Relaxed structures: Pt3Sn

In Pt3Sn, every Pt atom was replaced by Mg, Ag or La. Each began in the structure of Pt3Sn, and the atoms and the lattice relaxed within its symmetry.

Mg3Sn (Pm-3m), relaxed in PBE (VASP):
{"group": "Pm-3m", "cell": {"a": 4.488}, "sites": [["Mg", "3c", 0, 0.5, 0.5], ["Sn", "1a", 0, 0, 0]]}

Ag3Sn (Pm-3m), relaxed in PBE (VASP):
{"group": "Pm-3m", "cell": {"a": 4.265}, "sites": [["Ag", "3c", 0, 0.5, 0.5], ["Sn", "1a", 0, 0, 0]]}

La3Sn (Pm-3m), relaxed in PBE (VASP):
{"group": "Pm-3m", "cell": {"a": 5.045}, "sites": [["La", "3c", 0, 0.5, 0.5], ["Sn", "1a", 0, 0, 0]]}

Ag3Sn (Pm-3m), held on the lattice of Pt3Sn, relaxed in PBE (VASP):
{"group": "Pm-3m", "cell": {"a": 4.06}, "sites": [["Ag", "3c", 0, 0.5, 0.5], ["Sn", "1a", 0, 0, 0]]}
